Crystal record: VSi5C5Sn (Cm)

VSi5C5Sn was modelled from GeSi5C5Sn (Cm; itself made from SiC by substitution) by replacing Ge by V.

How was it computed?
We optimised the atoms and lattice with plane-wave PBEsol in VASP, keeping the symmetry. For comparison we relaxed it with the machine-learned potential PET-OMat-S.

Computing times, on virtual CPUs of a shared server
Method | k-points | One run
PBEsol (VASP) | 10×10×4 | 5.5 min on 8 CPUs
PET-OMat-S | n/a | under 1 s on 1 CPU
One run is the wall time to compute the 12-atom cell from scratch, at fixed geometry with those k-points, plus any analysis of its bands, orbitals and charges, which differs between methods.

An atom moved by 0.8 Å as the cell relaxed, so its bonds may not be those that it was built with. The density of states is a broadened average over interpolated bands, and can be 20% or more from the value at the Fermi level itself. The formation energy's elemental references include diamond-cubic C. The spins were started parallel, and another order may lie lower.

What does the calculation predict?
Property | PBEsol | PET-OMat-S
Formation energy (eV/atom) | 0.192 | 0.203
Spin moment per atom (μB) | 0.04 | n/a
Volume per atom (Å³) | 11.89 | 12.12
Bulk modulus (GPa) | n/a | 165
Density of states within 0.4 eV of E_F (states/eV per atom) | 0.18 | n/a

It has no band gap in PBEsol, and the states at the Fermi level are mainly V d.

What is known of its stability?
At 0 K, PET-OMat-S finds no imaginary vibration in a supercell of 24 atoms. In PBEsol it is unstable against its elements.

Where are the atoms?
The crystal is monoclinic (Cm). Its primitive cell in extended XYZ format, in Å:
12
Lattice="0 -3.0987 0 5.9253 1.5494 0.2602 -1.6575 0 7.6984" pbc="T T T"
C 3.025 0 7.214
C 2.041 -1.549 0.091
C 3.293 0 2.499
C 1.853 -1.549 4.96
C -0.897 0 5.284
Si 3.179 0 0.572
Si 3.255 -1.549 6.188
Si 0.086 -1.549 0.493
Si 0.088 -1.549 5.792
Si 1.912 0 3.871
V 1.222 0 1.711
Sn 4.83 -1.549 3.172